Ni3Sb2As2 (P21/c)

The starting structure is a calculated one from the Alexandria database (agm005557128).

The geometry is from r2SCAN (our DFT code, 500 eV cutoff) under symmetry constraints. Single-point runs followed with the hybrid HSE06 (our DFT code). Values from PBEsol (our DFT code) follow a separate relaxation.

Computing times, on virtual CPUs of a shared AMD EPYC server
Method | k-points | One run
r2SCAN (our DFT code) | 6×5×6 | 1.7 min on 2 CPUs
r2SCAN (VASP) | 6×5×6 | not given
PBEsol (our DFT code) | 6×5×6 | 1.9 min on 1 CPU
r2SCAN+rVV10 (our DFT code) | 6×5×6 | 60 s on 2 CPUs
HSE06 (our DFT code) | 6×5×6 | 89 s on 12 CPUs
HISS (our DFT code) | 6×5×6 | 70 s on 12 CPUs
PBEsol+DMFT (w2dynamics) | 6×6×6 | not given
One run is the wall time to compute the 14-atom cell from scratch, at fixed geometry with those k-points, plus any analysis of its bands, orbitals and charges, which differs between methods. DMFT's k-points and times are for primitive cells, which can have fewer atoms, and one run covers its bands and all the iterations of its loop.

The properties listed below are for a state with no moment on Ni. HSE06 tends to make a metal's bands too wide and its moments too large, so a GGA is often nearer to measurement. The density of states is a broadened average over interpolated bands, and can be 20% or more from the value at the Fermi level itself.

The crystal is monoclinic (P21/c). Its primitive cell in extended XYZ format, in Å:
14
Lattice="6.131 0 0.0212 0 6.3858 0 -1.7463 0 6.0998" pbc="T T T"
Ni -0.873 3.193 3.05
Ni 0 0 0
Ni 1.27 3.343 1.581
Ni 3.115 3.043 4.54
Ni 3.988 0.15 1.49
Ni 0.397 6.236 4.631
As 1.152 4.189 3.824
As 3.233 2.197 2.297
As 2.359 0.996 5.347
As 2.025 5.39 0.774
Sb 0.237 0.97 2.338
Sb 4.148 5.416 3.783
Sb 5.021 4.163 0.733
Sb -0.637 2.223 5.388

Formation energy (eV/atom): r2SCAN gives −0.208, PBEsol gives −0.253
Volume per atom (Å³): r2SCAN gives 17.08, PBEsol gives 16.73
Bulk modulus (GPa): PBEsol gives 119
Density of states within 0.4 eV of E_F (states/eV per atom): r2SCAN gives 0.48, HSE06 gives 0.37, PBEsol gives 0.51
Shear modulus (GPa): PBEsol gives 45
Debye temperature from elasticity (K): PBEsol gives 307

It has no band gap in r2SCAN. It has none in HSE06 or HISS either. Dynamical mean-field theory (PBEsol+DMFT in w2dynamics; U = 8.5 eV and J = 0.93 eV on Ni d; a static U of 2 eV on As p and 2 eV on Sb p) describes the paramagnet at 600 K. Such results depend on U and J, and some true Mott insulators stay metals. The paramagnet is a Fermi liquid. It has a mass enhancement of 1.2 and no large unscreened d moment.

At 0 K, PBEsol finds no imaginary vibration at the zone centre.